Computed properties of SiIrGe (P63/mmc)

This crystal was modelled from PtNiGe (P63/mmc; itself made from Ni2Ge by substitution) by replacing Pt by Ir, then replacing Ir by Pd, then replacing Ni by Ir, then replacing Pd by Si.

Method
Structure relaxed by PBEsol in the program Quantum ESPRESSO. Relaxed separately: the machine-learned potential PET-MAD-S 1.6.

Computing times, on virtual CPUs of a shared server
Method | k-points | One run
PBEsol (Quantum ESPRESSO) | 11×11×7 | 86 s on 2 CPUs
SCAN (VASP) | 11×11×7 | not given
PET-MAD-S 1.6 | n/a | under 1 s on 1 CPU
One run is the wall time to compute the 6-atom cell from scratch, at fixed geometry with those k-points, plus any analysis of its bands, orbitals and charges, which differs between methods.

A machine-learned potential finds that this structure, once disturbed, distorts and gains at least 592 meV per atom. The density of states is a broadened average over interpolated bands, and can be 20% or more from the value at the Fermi level itself.

Properties
Property | PBEsol | PET-MAD-S 1.6
Formation energy (eV/atom) | 0.442 | 0.580
Volume per atom (Å³) | 14.73 | 14.58
Density of states at E_F (states/eV per atom) | 0.76 | n/a

It has no band gap in PBEsol.

Stability
At 0 K, PET-MAD-S 1.6 finds it unstable, with imaginary vibration at the zone centre (down to 142i cm⁻¹). In PBEsol it is unstable against its elements.

Structure
The crystal is hexagonal (P63/mmc). Its primitive cell in JSON:
{"lattice_angstrom": [[4.3055, 0.0, 0.0], [-2.1528, 3.7287, 0.0], [0.0, 0.0, 5.5066]], "species": ["Ir", "Ir", "Ge", "Ge", "Si", "Si"], "fractional": [[0.0, 0.0, 0.0], [0.0, 0.0, 0.5], [0.6667, 0.3333, 0.75], [0.3333, 0.6667, 0.25], [0.6667, 0.3333, 0.25], [0.3333, 0.6667, 0.75]]}